Relaxed structures from a DFT study of Zr on Cd's site in CdS (P63mc)

They can include metastable forms and reference structures, such as a clean host or a free molecule. Learned potentials proposed many of the starting structures, and made any amorphous part.

A periodic cell (Cd23S24Zr, charge +2), relaxed in r2SCAN+rVV10:
48
Lattice="8.2872 0 -6.7361 -4.1436 7.1769 -6.7361 4.1436 7.1769 6.7361" pbc="T T T"
Cd 2.021 8.336 -10.102
S 4.134 4.78 -7.577
S 2.072 8.372 -7.593
S 6.207 8.38 -7.589
Cd 4.072 2.424 -6.712
Cd 2.068 5.983 -6.728
Cd 6.139 6.019 -6.722
Cd 0.066 9.608 -6.723
Cd 4.138 9.569 -6.724
Cd 8.282 9.562 -6.726
Cd 6.211 13.074 -6.726
S 8.295 2.391 -4.335
S 4.151 2.412 -4.188
S -2.082 5.977 -4.19
S 2.073 6.001 -4.192
S 6.215 5.984 -4.214
S 0.007 9.575 -4.212
S 4.151 9.575 -4.204
S 8.279 9.562 -4.19
S 6.225 13.159 -4.215
Cd 0.015 4.791 -3.455
Cd 4.14 4.813 -3.375
Cd 8.28 4.85 -3.364
Cd -1.997 8.342 -3.362
Cd 2.088 8.39 -3.368
Cd 6.207 8.375 -3.368
Cd 8.277 11.947 -3.37
Cd 0.028 11.956 -3.373
Cd 4.16 11.954 -3.369
S 8.278 4.778 -0.854
S 1.991 1.236 -0.803
S -0.003 4.698 -0.807
S 4.138 4.785 -0.846
S 2.057 8.367 -0.833
S 6.218 8.358 -0.833
S 10.419 8.412 -0.805
S -0.004 11.953 -0.842
S 4.147 11.97 -0.834
Zr -0.011 2.388 -0.033
Cd 2.136 6.017 0.026
Cd 6.21 5.974 0.006
Cd 4.142 9.567 -0.022
Cd 2.068 13.075 0.022
S 2.085 5.965 2.548
S 6.233 5.973 2.542
S 4.151 9.568 2.538
Cd 2.067 8.373 3.278
Cd 6.227 8.361 3.282

A periodic cell (Cd23S24Zr, charge +1, atomic moments summing to 0.7 μB), relaxed in r2SCAN+rVV10:
48
Lattice="8.2872 0 -6.7361 -4.1436 7.1769 -6.7361 4.1436 7.1769 6.7361" pbc="T T T"
Cd 2.067 8.346 -10.107
S 4.132 4.775 -7.576
S 2.085 8.367 -7.586
S 6.203 8.382 -7.595
Cd 2.074 5.984 -6.731
Cd 6.161 6.012 -6.74
Cd 0.06 9.587 -6.73
Cd 4.14 9.57 -6.73
Cd 8.271 9.564 -6.731
Cd 6.191 13.114 -6.748
S 8.29 2.39 -4.282
S 4.158 2.405 -4.178
S -2.079 5.982 -4.198
S 2.087 6.001 -4.199
S 6.223 5.983 -4.217
S 0.009 9.579 -4.204
S 4.15 9.575 -4.203
S 8.281 9.567 -4.196
S 6.221 13.155 -4.225
Cd 0.018 4.809 -3.425
Cd 4.152 4.804 -3.366
Cd 8.289 4.81 -3.381
Cd -2.033 8.362 -3.376
Cd 2.083 8.389 -3.365
Cd 6.211 8.371 -3.368
Cd 0.025 11.961 -3.364
Cd 4.164 11.958 -3.364
Cd 8.281 11.957 -3.372
S 8.269 4.778 -0.857
S 2.087 1.191 -0.808
S -0.025 4.759 -0.846
S 4.137 4.787 -0.834
S 2.048 8.364 -0.828
S 6.197 8.357 -0.832
S 10.346 8.402 -0.834
S -0.013 11.959 -0.832
S 4.15 11.959 -0.828
Zr 0.013 2.375 -0.068
Cd 2.099 5.996 0.015
Cd 6.209 5.974 0.011
Cd 4.13 9.559 -0.009
Cd 8.224 9.578 0.025
Cd 2.072 13.093 0.01
S 2.086 5.969 2.541
S 6.233 5.982 2.549
S 4.146 9.573 2.546
Cd 2.063 8.368 3.317
Cd 6.23 8.375 3.321

A periodic cell (Cd47S48Zr, charge +2), relaxed in r2SCAN+rVV10:
96
Lattice="0 0 13.4722 12.4308 7.1769 0 0 14.3539 0" pbc="T T T"
Cd 2.148 6.032 0.023
Cd 6.215 5.98 0
Cd 8.21 9.607 0.023
Cd 2.075 13.064 0.023
Cd 6.214 13.154 0.002
Cd 10.28 13.205 0.02
Cd 12.428 16.745 0.001
Cd 4.227 16.787 0.017
Cd 10.353 20.243 0.017
S 0.006 2.392 2.397
S 4.148 2.405 2.529
S 2.084 5.973 2.534
S 6.227 5.985 2.526
S 0.005 9.563 2.527
S 4.149 9.569 2.516
S 8.296 9.581 2.534
S 10.354 13.15 2.531
S 2.065 13.156 2.534
S 6.214 13.161 2.527
S 8.293 16.746 2.515
S 10.376 20.331 2.529
Cd 4.17 4.798 3.384
Cd 0.002 4.863 3.39
Cd 10.298 8.332 3.389
Cd 2.081 8.385 3.369
Cd 6.208 8.372 3.368
Cd 0.004 11.937 3.385
Cd 4.155 11.951 3.369
Cd 8.269 11.974 3.386
Cd 2.15 15.512 3.391
Cd 6.234 15.549 3.368
Cd 10.36 15.561 3.368
Cd 8.285 19.129 3.367
S 2.066 1.203 5.9
S 0.004 4.772 5.899
S 4.146 4.784 5.908
S 2.076 8.371 5.895
S 6.221 8.374 5.895
S 10.374 8.379 5.898
S 0.003 11.963 5.909
S 4.145 11.962 5.896
S 8.292 11.961 5.91
S 10.362 15.546 5.895
S 6.217 15.551 5.895
S 8.294 19.14 5.894
Cd 0.005 2.392 6.74
Cd 2.081 5.988 6.719
Cd 6.223 5.983 6.717
Cd 0.003 9.565 6.717
Cd 4.147 9.569 6.719
Cd 8.282 9.57 6.719
Cd 2.079 13.149 6.72
Cd 6.215 13.16 6.718
Cd 10.358 13.164 6.723
Cd 4.158 16.748 6.723
Cd 8.291 16.746 6.717
Cd 10.359 20.326 6.721
S 0.009 2.392 9.295
S 2.087 5.987 9.268
S 6.227 5.984 9.252
S 0.006 9.563 9.252
S 4.15 9.569 9.257
S 8.286 9.573 9.268
S 2.078 13.148 9.269
S 6.217 13.16 9.254
S 10.361 13.159 9.271
S 4.157 16.749 9.271
S 8.294 16.745 9.254
S 10.364 20.328 9.27
Cd 0.011 4.811 10.002
Cd 10.342 8.362 9.998
Cd 2.102 15.534 10.002
Cd 4.167 4.794 10.066
Cd 2.08 8.388 10.075
Cd 6.209 8.368 10.075
Cd 0.005 11.942 10.064
Cd 4.161 11.952 10.075
Cd 8.277 11.971 10.066
Cd 6.236 15.545 10.074
Cd 10.363 15.562 10.073
Cd 8.282 19.129 10.072
S 4.139 4.783 12.61
S 8.281 4.791 12.616
S 2.061 8.374 12.618
S 6.221 8.365 12.618
S -0.001 11.963 12.609
S 4.147 11.967 12.618
S 8.289 11.957 12.61
S 6.213 15.538 12.617
S 10.367 15.548 12.616
S 2.001 1.235 12.665
S 0 4.701 12.666
S 10.435 8.415 12.662
Zr 0.002 2.392 13.435
Cd 4.143 9.567 13.459
Cd 8.287 16.745 13.458

A periodic cell (Cd47S48Zr, charge +1, atomic moments summing to 0.6 μB), relaxed in r2SCAN+rVV10:
96
Lattice="0 0 13.4722 12.4308 7.1769 0 0 14.3539 0" pbc="T T T"
Cd 2.092 6.005 0.003
Cd 8.237 9.579 0.013
Cd 2.079 13.071 0.018
Cd 6.208 13.148 -0.001
Cd 10.292 13.203 0.014
Cd 4.203 16.762 0.003
S 0.016 2.399 2.425
S 4.153 2.399 2.527
S 2.079 5.978 2.524
S 6.221 5.984 2.525
S 10.368 5.985 2.521
S 0.001 9.566 2.525
S 4.148 9.569 2.524
S 8.304 9.568 2.535
S 10.363 13.148 2.539
S 2.068 13.159 2.543
S 6.214 13.156 2.529
S 8.293 16.747 2.52
Cd 0.013 4.811 3.375
Cd 4.158 4.793 3.37
Cd 2.076 8.381 3.361
Cd 6.216 8.373 3.364
Cd 10.36 8.359 3.368
Cd 4.149 11.956 3.369
Cd 8.28 11.965 3.371
Cd 2.111 15.541 3.374
Cd 6.23 15.546 3.365
Cd 10.36 15.551 3.363
Cd 8.288 19.135 3.358
Cd 12.429 19.125 3.37
S 2.061 1.206 5.895
S 0 4.773 5.899
S 4.142 4.783 5.901
S 8.288 4.787 5.889
S 2.072 8.372 5.892
S 6.214 8.374 5.894
S 10.373 8.381 5.895
S 0.001 11.964 5.9
S 4.141 11.964 5.9
S 8.289 11.963 5.9
S 10.36 15.549 5.895
S 6.212 15.551 5.896
Cd 2.073 5.984 6.717
Cd 6.217 5.981 6.718
Cd 0.001 9.569 6.718
Cd 4.143 9.57 6.721
Cd 8.284 9.57 6.712
Cd 2.072 13.159 6.722
Cd 6.215 13.158 6.721
Cd 10.358 13.161 6.72
Cd 4.146 16.746 6.724
Cd 8.288 16.747 6.714
Cd 10.358 20.332 6.715
Cd 0.001 2.394 6.753
S 0.002 2.395 9.306
S 4.148 2.394 9.271
S 2.08 5.987 9.263
S 6.219 5.985 9.255
S 0.003 9.569 9.254
S 4.143 9.572 9.258
S 8.276 9.577 9.253
S 2.075 13.161 9.269
S 6.215 13.159 9.257
S 10.357 13.161 9.266
S 8.287 16.748 9.252
S 10.361 20.324 9.256
Cd 10.328 8.357 10.033
Cd 0.006 4.816 10.05
Cd 4.156 4.792 10.077
Cd 2.074 8.385 10.082
Cd 6.209 8.374 10.08
Cd 0.003 11.953 10.077
Cd 4.152 11.959 10.082
Cd 8.28 11.966 10.083
Cd 2.092 15.544 10.058
Cd 6.228 15.546 10.079
Cd 10.359 15.562 10.075
Cd 8.283 19.134 10.075
S 4.121 4.777 12.618
S 8.274 4.799 12.618
S 2.05 8.37 12.622
S 6.213 8.362 12.621
S 10.391 8.408 12.616
S 4.148 11.944 12.622
S 8.278 11.951 12.623
S 6.219 15.536 12.621
S 10.351 15.561 12.615
S 12.416 19.144 12.619
S 12.386 11.944 12.651
S 2.068 15.518 12.669
Zr 0.029 2.391 13.392
Cd 6.198 5.977 13.468
Cd 4.135 9.553 13.464
Cd 8.283 16.756 13.46
Cd 12.416 16.75 13.467
Cd 10.342 20.301 13.469

A periodic cell (Cd23S24Zr, charge +2), relaxed in HSE06:
48
Lattice="8.2872 0 -6.7361 -4.1436 7.1769 -6.7361 4.1436 7.1769 6.7361" pbc="T T T"
Cd 2.019 8.331 -10.101
S 4.137 4.78 -7.576
S 2.073 8.373 -7.592
S 6.208 8.378 -7.595
Cd 4.067 2.429 -6.71
Cd 2.07 5.984 -6.729
Cd 6.136 6.024 -6.724
Cd 0.068 9.608 -6.724
Cd 4.14 9.567 -6.726
Cd 8.279 9.564 -6.727
Cd 6.207 13.067 -6.727
S 8.293 2.39 -4.349
S 4.152 2.409 -4.189
S -2.08 5.978 -4.188
S 2.073 6 -4.193
S 6.214 5.982 -4.216
S 0.007 9.576 -4.216
S 4.149 9.573 -4.204
S 8.283 9.563 -4.191
S 6.226 13.158 -4.218
Cd 0.014 4.792 -3.459
Cd 4.14 4.81 -3.374
Cd 8.279 4.855 -3.367
Cd -1.994 8.344 -3.365
Cd 2.086 8.391 -3.364
Cd 6.207 8.375 -3.368
Cd 8.278 11.948 -3.37
Cd 0.027 11.957 -3.369
Cd 4.16 11.953 -3.367
S 8.276 4.775 -0.86
S 1.982 1.239 -0.8
S -0.006 4.686 -0.802
S 4.139 4.783 -0.843
S 2.054 8.365 -0.826
S 6.219 8.357 -0.829
S 10.433 8.418 -0.8
S -0.003 11.957 -0.839
S 4.145 11.973 -0.829
Zr -0.005 2.391 -0.034
Cd 2.139 6.015 0.028
Cd 6.212 5.972 0.009
Cd 4.141 9.567 -0.024
Cd 2.067 13.07 0.028
S 2.085 5.968 2.548
S 6.232 5.976 2.546
S 4.147 9.569 2.54
Cd 2.066 8.373 3.275
Cd 6.226 8.363 3.277

A periodic cell (Cd23S24Zr, charge +1, net moment 1 μB), relaxed in HSE06:
48
Lattice="8.2872 0 -6.7361 -4.1436 7.1769 -6.7361 4.1436 7.1769 6.7361" pbc="T T T"
Cd 2.079 8.361 -10.115
S 4.129 4.774 -7.568
S 2.079 8.363 -7.588
S 6.193 8.384 -7.591
Cd 2.064 5.976 -6.731
Cd 6.154 6.017 -6.731
Cd 0.049 9.579 -6.734
Cd 4.131 9.578 -6.73
Cd 8.266 9.564 -6.738
Cd 6.2 13.128 -6.739
S 8.3 2.395 -4.297
S 4.158 2.397 -4.189
S -2.078 5.983 -4.188
S 2.081 5.995 -4.194
S 6.222 5.985 -4.207
S 0.012 9.58 -4.209
S 4.15 9.577 -4.202
S 8.279 9.57 -4.203
S 6.224 13.163 -4.216
Cd 0.013 4.804 -3.415
Cd 4.151 4.797 -3.377
Cd 8.295 4.81 -3.38
Cd -2.031 8.372 -3.377
Cd 2.086 8.387 -3.365
Cd 6.212 8.375 -3.367
Cd 0.019 11.966 -3.369
Cd 4.162 11.962 -3.366
Cd 8.281 11.956 -3.367
S 8.276 4.788 -0.853
S 2.061 1.177 -0.797
S -0.04 4.755 -0.827
S 4.127 4.775 -0.841
S 2.055 8.369 -0.827
S 6.208 8.357 -0.828
S 10.378 8.407 -0.847
S 4.146 11.945 -0.828
S -0.015 11.958 -0.836
Zr 0.011 2.385 -0.064
Cd 2.091 5.994 -0.001
Cd 6.201 5.968 0.004
Cd 4.14 9.553 0.005
Cd 8.242 9.573 0.016
Cd 2.071 13.08 0.02
S 2.083 5.97 2.526
S 6.231 5.981 2.542
S 4.152 9.572 2.563
Cd 2.056 8.366 3.313
Cd 6.235 8.368 3.331

A periodic cell (Cd23S24Zr, charge +2), relaxed in DD-RSH-CAM:
48
Lattice="8.2872 0 -6.7361 -4.1436 7.1769 -6.7361 4.1436 7.1769 6.7361" pbc="T T T"
Cd 2.02 8.33 -10.104
S 4.136 4.78 -7.576
S 2.075 8.372 -7.594
S 6.207 8.38 -7.596
Cd 4.067 2.43 -6.709
Cd 2.071 5.985 -6.728
Cd 6.137 6.025 -6.727
Cd 0.07 9.607 -6.725
Cd 4.139 9.567 -6.724
Cd 8.278 9.564 -6.726
Cd 6.206 13.067 -6.728
S 8.293 2.39 -4.35
S 4.153 2.409 -4.188
S -2.081 5.979 -4.186
S 2.073 6.001 -4.191
S 6.214 5.983 -4.218
S 0.009 9.577 -4.216
S 4.149 9.573 -4.203
S 8.281 9.562 -4.189
S 6.225 13.157 -4.218
Cd 0.014 4.792 -3.461
Cd 4.14 4.811 -3.374
Cd 8.278 4.855 -3.369
Cd -1.995 8.347 -3.367
Cd 2.086 8.392 -3.363
Cd 6.205 8.374 -3.366
Cd 8.277 11.947 -3.371
Cd 0.028 11.957 -3.369
Cd 4.161 11.953 -3.366
S 8.275 4.774 -0.861
S 1.984 1.239 -0.8
S -0.005 4.687 -0.802
S 4.139 4.783 -0.844
S 2.053 8.365 -0.825
S 6.22 8.356 -0.828
S 10.433 8.417 -0.801
S -0.004 11.956 -0.839
S 4.146 11.973 -0.827
Zr -0.007 2.389 -0.036
Cd 2.139 6.015 0.029
Cd 6.212 5.971 0.009
Cd 4.141 9.566 -0.026
Cd 2.066 13.07 0.028
S 6.234 5.975 2.547
S 4.148 9.569 2.539
S 2.085 5.967 2.55
Cd 2.067 8.374 3.274
Cd 6.225 8.364 3.276

A periodic cell (Cd23S24Zr, charge +1, net moment 1 μB), relaxed in DD-RSH-CAM:
48
Lattice="8.2872 0 -6.7361 -4.1436 7.1769 -6.7361 4.1436 7.1769 6.7361" pbc="T T T"
Cd 2.082 8.364 -10.119
S 4.129 4.771 -7.568
S 2.077 8.364 -7.59
S 6.193 8.384 -7.592
Cd 2.064 5.977 -6.731
Cd 6.152 6.017 -6.731
Cd 0.043 9.577 -6.737
Cd 4.13 9.578 -6.731
Cd 8.266 9.565 -6.738
Cd 6.2 13.132 -6.739
S 8.303 2.397 -4.306
S 4.159 2.397 -4.19
S -2.077 5.984 -4.185
S 2.079 5.995 -4.192
S 6.222 5.984 -4.207
S 0.012 9.58 -4.211
S 4.15 9.576 -4.201
S 8.279 9.571 -4.203
S 6.224 13.165 -4.215
Cd 0.012 4.802 -3.41
Cd 4.152 4.797 -3.378
Cd 8.296 4.808 -3.381
Cd -2.032 8.375 -3.378
Cd 2.085 8.387 -3.365
Cd 6.213 8.375 -3.366
Cd 0.019 11.965 -3.369
Cd 4.162 11.962 -3.367
Cd 8.281 11.957 -3.367
S 8.276 4.788 -0.854
S 2.048 1.175 -0.794
S -0.043 4.753 -0.818
S 4.126 4.773 -0.841
S 2.055 8.369 -0.825
S 6.211 8.357 -0.826
S 10.39 8.408 -0.85
S 4.146 11.945 -0.827
S -0.016 11.96 -0.835
Zr 0.01 2.389 -0.064
Cd 2.088 5.992 -0.002
Cd 6.201 5.967 0.003
Cd 4.141 9.552 0.007
Cd 8.25 9.57 0.015
Cd 2.071 13.08 0.022
S 2.083 5.97 2.526
S 6.231 5.981 2.542
S 4.153 9.571 2.566
Cd 2.056 8.366 3.312
Cd 6.236 8.368 3.334
